Relaxed structures: TiNbRu2

Shear strain was applied to TiNbRu2 between [100] and [001]. The strain is the decrease of the right angle between them, in hundredths of a radian. Indices refer to the conventional cell of the ordered crystal (P4/mmm). On the cubic axes of the simpler crystal in which Ti and Nb aren't told apart, [001] is of the type <100> and [100] is of the type <110>. Only the atoms relaxed in the strained cells.

TiNbRu2 (P4/mmm), relaxed in AM05 (Quantum ESPRESSO):
{"group": "P4/mmm", "cell": {"a": 4.368, "c": 3.096}, "sites": [["Nb", "1c", 0.5, 0.5, 0], ["Ru", "2e", 0, 0.5, 0.5], ["Ti", "1a", 0, 0, 0]]}

TiNbRu2 (P4/mmm), relaxed in OFR2 (VASP):
{"group": "P4/mmm", "cell": {"a": 4.383, "c": 3.107}, "sites": [["Nb", "1c", 0.5, 0.5, 0], ["Ru", "2e", 0, 0.5, 0.5], ["Ti", "1a", 0, 0, 0]]}

TiNbRu2 (P4/mmm), relaxed in HSE12 (our DFT code):
{"group": "P4/mmm", "cell": {"a": 4.382, "c": 3.091}, "sites": [["Nb", "1c", 0.5, 0.5, 0], ["Ru", "2e", 0, 0.5, 0.5], ["Ti", "1a", 0, 0, 0]]}

TiNbRu2 (P4/mmm), relaxed in HSE06 (our DFT code):
{"group": "P4/mmm", "cell": {"a": 4.389, "c": 3.092}, "sites": [["Nb", "1c", 0.5, 0.5, 0], ["Ru", "2e", 0, 0.5, 0.5], ["Ti", "1a", 0, 0, 0]]}

TiNbRu2 (P4/mmm), +1.2% shear strain between [100] and [001], relaxed in r2SCAN (our DFT code):
{"group": "P2/m", "cell": {"a": 3.119, "b": 4.402, "c": 4.402, "beta": 90.69}, "sites": [["Nb", "1f", 0, 0.5, 0.5], ["Ru", "1e", 0.5, 0.5, 0], ["Ru", "1g", 0.5, 0, 0.5], ["Ti", "1a", 0, 0, 0]]}

TiNbRu2 (P4/mmm), +1.2% shear strain between [100] and [001], relaxed in PBEsol (our DFT code):
{"group": "P2/m", "cell": {"a": 3.101, "b": 4.373, "c": 4.373, "beta": 90.69}, "sites": [["Nb", "1f", 0, 0.5, 0.5], ["Ru", "1e", 0.5, 0.5, 0], ["Ru", "1g", 0.5, 0, 0.5], ["Ti", "1a", 0, 0, 0]]}

TiNbRu2 (P4/mmm), +1.2% shear strain between [100] and [001], relaxed in AM05 (Quantum ESPRESSO):
{"group": "P2/m", "cell": {"a": 3.096, "b": 4.368, "c": 4.369, "beta": 90.69}, "sites": [["Nb", "1f", 0, 0.5, 0.5], ["Ru", "1e", 0.5, 0.5, 0], ["Ru", "1g", 0.5, 0, 0.5], ["Ti", "1a", 0, 0, 0]]}

TiNbRu2 (P4/mmm), +1.2% shear strain between [100] and [001], relaxed in OFR2 (VASP):
{"group": "P2/m", "cell": {"a": 3.107, "b": 4.383, "c": 4.383, "beta": 90.69}, "sites": [["Nb", "1f", 0, 0.5, 0.5], ["Ru", "1e", 0.5, 0.5, 0], ["Ru", "1g", 0.5, 0, 0.5], ["Ti", "1a", 0, 0, 0]]}

TiNbRu2 (P4/mmm), +1.2% shear strain between [100] and [001], relaxed in revTPSS (VASP):
{"group": "P2/m", "cell": {"a": 3.108, "b": 4.387, "c": 4.387, "beta": 90.69}, "sites": [["Nb", "1f", 0, 0.5, 0.5], ["Ru", "1e", 0.5, 0.5, 0], ["Ru", "1g", 0.5, 0, 0.5], ["Ti", "1a", 0, 0, 0]]}

TiNbRu2 (P4/mmm), +1.2% shear strain between [100] and [001], relaxed in HSE12 (our DFT code):
{"group": "P2/m", "cell": {"a": 3.092, "b": 4.382, "c": 4.382, "beta": 90.69}, "sites": [["Nb", "1f", 0, 0.5, 0.5], ["Ru", "1e", 0.5, 0.5, 0], ["Ru", "1g", 0.5, 0, 0.5], ["Ti", "1a", 0, 0, 0]]}

TiNbRu2 (P4/mmm), +1.2% shear strain between [100] and [001], relaxed in HSE06 (our DFT code):
{"group": "P2/m", "cell": {"a": 3.092, "b": 4.389, "c": 4.389, "beta": 90.69}, "sites": [["Nb", "1f", 0, 0.5, 0.5], ["Ru", "1e", 0.5, 0.5, 0], ["Ru", "1g", 0.5, 0, 0.5], ["Ti", "1a", 0, 0, 0]]}

TiNbRu2 (P4/mmm), +2.4% shear strain between [100] and [001], relaxed in r2SCAN (our DFT code):
{"group": "P2/m", "cell": {"a": 3.119, "b": 4.402, "c": 4.403, "beta": 91.38}, "sites": [["Nb", "1f", 0, 0.5, 0.5], ["Ru", "1e", 0.5, 0.5, 0], ["Ru", "1g", 0.5, 0, 0.5], ["Ti", "1a", 0, 0, 0]]}

TiNbRu2 (P4/mmm), +2.4% shear strain between [100] and [001], relaxed in PBEsol (our DFT code):
{"group": "P2/m", "cell": {"a": 3.102, "b": 4.373, "c": 4.373, "beta": 91.38}, "sites": [["Nb", "1f", 0, 0.5, 0.5], ["Ru", "1e", 0.5, 0.5, 0], ["Ru", "1g", 0.5, 0, 0.5], ["Ti", "1a", 0, 0, 0]]}

TiNbRu2 (P4/mmm), +2.4% shear strain between [100] and [001], relaxed in AM05 (Quantum ESPRESSO):
{"group": "P2/m", "cell": {"a": 3.096, "b": 4.368, "c": 4.369, "beta": 91.38}, "sites": [["Nb", "1f", 0, 0.5, 0.5], ["Ru", "1e", 0.5, 0.5, 0], ["Ru", "1g", 0.5, 0, 0.5], ["Ti", "1a", 0, 0, 0]]}

TiNbRu2 (P4/mmm), +2.4% shear strain between [100] and [001], relaxed in OFR2 (VASP):
{"group": "P2/m", "cell": {"a": 3.107, "b": 4.383, "c": 4.383, "beta": 91.38}, "sites": [["Nb", "1f", 0, 0.5, 0.5], ["Ru", "1e", 0.5, 0.5, 0], ["Ru", "1g", 0.5, 0, 0.5], ["Ti", "1a", 0, 0, 0]]}

TiNbRu2 (P4/mmm), +2.4% shear strain between [100] and [001], relaxed in revTPSS (VASP):
{"group": "P2/m", "cell": {"a": 3.108, "b": 4.387, "c": 4.387, "beta": 91.38}, "sites": [["Nb", "1f", 0, 0.5, 0.5], ["Ru", "1e", 0.5, 0.5, 0], ["Ru", "1g", 0.5, 0, 0.5], ["Ti", "1a", 0, 0, 0]]}

TiNbRu2 (P4/mmm), +2.4% shear strain between [100] and [001], relaxed in HSE12 (our DFT code):
{"group": "P2/m", "cell": {"a": 3.092, "b": 4.382, "c": 4.382, "beta": 91.38}, "sites": [["Nb", "1f", 0, 0.5, 0.5], ["Ru", "1e", 0.5, 0.5, 0], ["Ru", "1g", 0.5, 0, 0.5], ["Ti", "1a", 0, 0, 0]]}

TiNbRu2 (P4/mmm), +2.4% shear strain between [100] and [001], relaxed in HSE06 (our DFT code):
{"group": "P2/m", "cell": {"a": 3.092, "b": 4.389, "c": 4.389, "beta": 91.38}, "sites": [["Nb", "1f", 0, 0.5, 0.5], ["Ru", "1e", 0.5, 0.5, 0], ["Ru", "1g", 0.5, 0, 0.5], ["Ti", "1a", 0, 0, 0]]}

TiNbRu2 (P4/mmm), +3.6% shear strain between [100] and [001], relaxed in r2SCAN (our DFT code):
{"group": "P2/m", "cell": {"a": 3.119, "b": 4.402, "c": 4.403, "beta": 92.06}, "sites": [["Nb", "1f", 0, 0.5, 0.5], ["Ru", "1e", 0.5, 0.5, 0], ["Ru", "1g", 0.5, 0, 0.5], ["Ti", "1a", 0, 0, 0]]}

TiNbRu2 (P4/mmm), +3.6% shear strain between [100] and [001], relaxed in PBEsol (our DFT code):
{"group": "P2/m", "cell": {"a": 3.102, "b": 4.373, "c": 4.374, "beta": 92.06}, "sites": [["Nb", "1f", 0, 0.5, 0.5], ["Ru", "1e", 0.5, 0.5, 0], ["Ru", "1g", 0.5, 0, 0.5], ["Ti", "1a", 0, 0, 0]]}

TiNbRu2 (P4/mmm), +3.6% shear strain between [100] and [001], relaxed in AM05 (Quantum ESPRESSO):
{"group": "P2/m", "cell": {"a": 3.096, "b": 4.368, "c": 4.369, "beta": 92.06}, "sites": [["Nb", "1f", 0, 0.5, 0.5], ["Ru", "1e", 0.5, 0.5, 0], ["Ru", "1g", 0.5, 0, 0.5], ["Ti", "1a", 0, 0, 0]]}

TiNbRu2 (P4/mmm), +3.6% shear strain between [100] and [001], relaxed in OFR2 (VASP):
{"group": "P2/m", "cell": {"a": 3.108, "b": 4.383, "c": 4.383, "beta": 92.06}, "sites": [["Nb", "1f", 0, 0.5, 0.5], ["Ru", "1e", 0.5, 0.5, 0], ["Ru", "1g", 0.5, 0, 0.5], ["Ti", "1a", 0, 0, 0]]}

TiNbRu2 (P4/mmm), +3.6% shear strain between [100] and [001], relaxed in revTPSS (VASP):
{"group": "P2/m", "cell": {"a": 3.108, "b": 4.387, "c": 4.388, "beta": 92.06}, "sites": [["Nb", "1f", 0, 0.5, 0.5], ["Ru", "1e", 0.5, 0.5, 0], ["Ru", "1g", 0.5, 0, 0.5], ["Ti", "1a", 0, 0, 0]]}

TiNbRu2 (P4/mmm), +3.6% shear strain between [100] and [001], relaxed in HSE12 (our DFT code):
{"group": "P2/m", "cell": {"a": 3.092, "b": 4.382, "c": 4.383, "beta": 92.06}, "sites": [["Nb", "1f", 0, 0.5, 0.5], ["Ru", "1e", 0.5, 0.5, 0], ["Ru", "1g", 0.5, 0, 0.5], ["Ti", "1a", 0, 0, 0]]}

TiNbRu2 (P4/mmm), +3.6% shear strain between [100] and [001], relaxed in HSE06 (our DFT code):
{"group": "P2/m", "cell": {"a": 3.093, "b": 4.389, "c": 4.39, "beta": 92.06}, "sites": [["Nb", "1f", 0, 0.5, 0.5], ["Ru", "1e", 0.5, 0.5, 0], ["Ru", "1g", 0.5, 0, 0.5], ["Ti", "1a", 0, 0, 0]]}
